Crystal record: CaY4Se7 (Cm)

This crystal was modelled from MgY4Se7 (Cm) by replacing Mg by Ca.

PBEsol: plane-wave DFT (our DFT code), gave the structure
G0W0@PBEsol: many-body GW (VASP), at the PBEsol geometry
PET-OMat-S: machine-learned potential, relaxed for itself

Computing times, on virtual CPUs of a shared AMD EPYC server
Method | k-points | One run
PBEsol (our DFT code) | 6×6×2 | 73 s on 1 CPU
mBEEF (VASP) | 6×6×2 | not given
r2SCAN (our DFT code) | 6×6×2 | 60 s on 1 CPU
revPBE0 (our DFT code) | 4×4×1 | 61 s on 2 CPUs
HSE06 (VASP) | 4×4×1 | not given
G0W0@PBEsol (VASP) | 4×4×1 | not given
PET-OMat-S | n/a | under 1 s on 1 CPU
One run is the wall time to compute the 12-atom cell from scratch, at fixed geometry with those k-points, plus any analysis of its bands, orbitals and charges, which differs between methods.

The G0W0@PBEsol gap is rough, as its basis and k-mesh aren't fully converged.

{"space_group": "Cm (No. 8)", "abc_angstrom": [13.197, 3.946, 12.099], "angles": [90, 105.29, 90], "sites": [["Ca", "2a", 0.8813, 0, 0.585], ["Se", "2a", 0.0444, 0, 0.7912], ["Se", "2a", 0.2511, 0, 0.6569], ["Se", "2a", 0.3465, 0, 0.9611], ["Se", "2a", 0.4779, 0, 0.4738], ["Se", "2a", 0.6685, 0, 0.0604], ["Se", "2a", 0.732, 0, 0.3552], ["Se", "2a", 0.9648, 0, 0.2168], ["Y", "2a", 0.0081, 0, 0.0047], ["Y", "2a", 0.1111, 0, 0.4306], ["Y", "2a", 0.3139, 0, 0.2133], ["Y", "2a", 0.7022, 0, 0.8188]]}

At 0 K, PBEsol finds no imaginary vibration at the zone centre.

Band gap (eV): PBEsol gives 0.65, G0W0@PBEsol gives 1.56
Formation energy (eV/atom): PBEsol gives −1.910, PET-OMat-S gives −1.891
Volume per atom (Å³): PBEsol gives 25.33, PET-OMat-S gives 26.50
Bulk modulus (GPa): PBEsol gives 64, PET-OMat-S gives 58

In PBEsol the gap is indirect; the valence edge is mainly Se p; the conduction edge is mainly Y d. revPBE0 typically makes a semiconductor's gap 0.6 eV too wide. The hybrid revPBE0 in our DFT code disagrees on the band gap, giving 2.16 eV.